Relaxed structures: Cd2Zn3Te5

One point defect at a time was put into Cd2Zn3Te5: Cd vacancy (site 1 of 2); Cd-on-Te antisite (site 3 of 5); Zn-on-Te antisite (site 4 of 5). The perfect cell has 40 atoms. Its lattice was held, and the atoms relaxed.

A neutral Cd vacancy (site 1 of 2) in Cd2Zn3Te5 (R3m), 40-atom cell, relaxed in r2SCAN:
{"group": "R3m", "cell": {"a": 8.875, "c": 54.824}, "sites": [["Cd", "3a", 0, 0, 0.9984], ["Cd", "9b", 0.0004, 0.5002, 0.9997], ["Cd", "9b", 0.1727, 0.3455, 0.5328], ["Te", "3a", 0, 0, 0.1513], ["Te", "3a", 0, 0, 0.354], ["Te", "3a", 0, 0, 0.5516], ["Te", "3a", 0, 0, 0.7504], ["Te", "3a", 0, 0, 0.9468], ["Te", "9b", 0.0005, 0.5003, 0.7508], ["Te", "9b", 0.0009, 0.5005, 0.1476], ["Te", "9b", 0.0009, 0.5005, 0.9482], ["Te", "9b", 0.1675, 0.3351, 0.6868], ["Te", "9b", 0.1832, 0.3665, 0.8836], ["Zn", "3a", 0, 0, 0.4026], ["Zn", "3a", 0, 0, 0.5997], ["Zn", "3a", 0, 0, 0.7994], ["Zn", "9b", 0.0149, 0.5074, 0.7998], ["Zn", "9b", 0.1672, 0.3345, 0.7354], ["Zn", "9b", 0.1673, 0.3345, 0.9311]]}

A neutral Cd vacancy (site 1 of 2) in Cd2Zn3Te5 (R3m), 40-atom cell, relaxed in PBEsol:
{"group": "R3m", "cell": {"a": 8.803, "c": 54.252}, "sites": [["Cd", "3a", 0, 0, 0.5022], ["Cd", "9b", 0.0144, 0.5072, 0.3001], ["Cd", "9b", 0.167, 0.334, 0.8337], ["Te", "3a", 0, 0, 0.146], ["Te", "3a", 0, 0, 0.3476], ["Te", "3a", 0, 0, 0.5539], ["Te", "3a", 0, 0, 0.7497], ["Te", "3a", 0, 0, 0.9486], ["Te", "9b", 0.0026, 0.5013, 0.1467], ["Te", "9b", 0.0403, 0.5201, 0.9503], ["Te", "9b", 0.1671, 0.3343, 0.0822], ["Te", "9b", 0.1671, 0.3343, 0.6855], ["Te", "9b", 0.1673, 0.3347, 0.8852], ["Zn", "3a", 0, 0, 0.0971], ["Zn", "3a", 0, 0, 0.7005], ["Zn", "3a", 0, 0, 0.9003], ["Zn", "9b", 0.0015, 0.5007, 0.0979], ["Zn", "9b", 0.0021, 0.501, 0.9026], ["Zn", "9b", 0.1743, 0.3487, 0.0331]]}

A neutral Cd-on-Te antisite (site 3 of 5) in Cd2Zn3Te5 (R3m), 40-atom cell, relaxed in r2SCAN:
{"group": "R3m", "cell": {"a": 8.875, "c": 54.824}, "sites": [["Cd", "3a", 0, 0, 0.0003], ["Cd", "3a", 0, 0, 0.1991], ["Cd", "3a", 0, 0, 0.3584], ["Cd", "9b", 0.0115, 0.5057, 0.9996], ["Cd", "9b", 0.1668, 0.3336, 0.5313], ["Te", "3a", 0, 0, 0.1476], ["Te", "3a", 0, 0, 0.551], ["Te", "3a", 0, 0, 0.7498], ["Te", "3a", 0, 0, 0.9487], ["Te", "9b", 0.0017, 0.5009, 0.5518], ["Te", "9b", 0.0036, 0.5018, 0.353], ["Te", "9b", 0.0044, 0.5022, 0.7504], ["Te", "9b", 0.1667, 0.3334, 0.2814], ["Te", "9b", 0.1669, 0.3337, 0.4799], ["Zn", "3a", 0, 0, 0.4053], ["Zn", "3a", 0, 0, 0.5995], ["Zn", "3a", 0, 0, 0.7981], ["Zn", "9b", 0.0008, 0.5004, 0.4014], ["Zn", "9b", 0.001, 0.5005, 0.5999], ["Zn", "9b", 0.0022, 0.5011, 0.7988]]}

A neutral Cd-on-Te antisite (site 3 of 5) in Cd2Zn3Te5 (R3m), 40-atom cell, relaxed in PBEsol:
{"group": "R3m", "cell": {"a": 8.803, "c": 54.252}, "sites": [["Cd", "3a", 0, 0, 0.1418], ["Cd", "3a", 0, 0, 0.301], ["Cd", "3a", 0, 0, 0.4997], ["Cd", "9b", 0, 0.5, 0.3019], ["Cd", "9b", 0.1723, 0.3447, 0.8336], ["Te", "3a", 0, 0, 0.3526], ["Te", "3a", 0, 0, 0.5514], ["Te", "3a", 0, 0, 0.7502], ["Te", "3a", 0, 0, 0.9489], ["Te", "9b", 0.0004, 0.5002, 0.3534], ["Te", "9b", 0.1668, 0.3335, 0.8851], ["Te", "9b", 0.1674, 0.3348, 0.2816], ["Te", "9b", 0.1684, 0.3367, 0.4805], ["Te", "9b", 0.1688, 0.3377, 0.0832], ["Zn", "3a", 0, 0, 0.0942], ["Zn", "3a", 0, 0, 0.7018], ["Zn", "3a", 0, 0, 0.9002], ["Zn", "9b", 0.167, 0.334, 0.2333], ["Zn", "9b", 0.1674, 0.3348, 0.4321], ["Zn", "9b", 0.1674, 0.3348, 0.0345]]}

A neutral Zn-on-Te antisite (site 4 of 5) in Cd2Zn3Te5 (R3m), 40-atom cell, relaxed in r2SCAN:
{"group": "R3m", "cell": {"a": 8.875, "c": 54.824}, "sites": [["Cd", "3a", 0, 0, 0.5004], ["Cd", "3a", 0, 0, 0.6985], ["Cd", "9b", 0.1667, 0.3334, 0.0316], ["Cd", "9b", 0.1682, 0.3364, 0.8337], ["Te", "3a", 0, 0, 0.0516], ["Te", "3a", 0, 0, 0.4484], ["Te", "3a", 0, 0, 0.6469], ["Te", "3a", 0, 0, 0.8532], ["Te", "9b", 0.0003, 0.5001, 0.0517], ["Te", "9b", 0.0006, 0.5003, 0.2493], ["Te", "9b", 0.0034, 0.5017, 0.6462], ["Te", "9b", 0.1667, 0.3334, 0.1877], ["Te", "9b", 0.1668, 0.3335, 0.7819], ["Zn", "3a", 0, 0, 0.1002], ["Zn", "3a", 0, 0, 0.2454], ["Zn", "3a", 0, 0, 0.3056], ["Zn", "3a", 0, 0, 0.9015], ["Zn", "9b", 0.0002, 0.5001, 0.1003], ["Zn", "9b", 0.0062, 0.5031, 0.2969], ["Zn", "9b", 0.0123, 0.5062, 0.9034]]}

A neutral Zn-on-Te antisite (site 4 of 5) in Cd2Zn3Te5 (R3m), 40-atom cell, relaxed in PBEsol:
{"group": "R3m", "cell": {"a": 8.803, "c": 54.252}, "sites": [["Cd", "3a", 0, 0, 0.8016], ["Cd", "3a", 0, 0, 0.9993], ["Cd", "9b", 0.0019, 0.501, 0.8021], ["Cd", "9b", 0.0031, 0.5016, 0.9998], ["Te", "3a", 0, 0, 0.0513], ["Te", "3a", 0, 0, 0.449], ["Te", "3a", 0, 0, 0.647], ["Te", "3a", 0, 0, 0.8532], ["Te", "9b", 0.0006, 0.5003, 0.2502], ["Te", "9b", 0.0007, 0.5004, 0.0515], ["Te", "9b", 0.1668, 0.3336, 0.7816], ["Te", "9b", 0.167, 0.334, 0.1874], ["Te", "9b", 0.1673, 0.3347, 0.9785], ["Zn", "3a", 0, 0, 0.201], ["Zn", "3a", 0, 0, 0.2506], ["Zn", "3a", 0, 0, 0.4003], ["Zn", "3a", 0, 0, 0.5986], ["Zn", "9b", 0.167, 0.3339, 0.733], ["Zn", "9b", 0.1677, 0.3353, 0.5354], ["Zn", "9b", 0.1702, 0.3404, 0.9297]]}
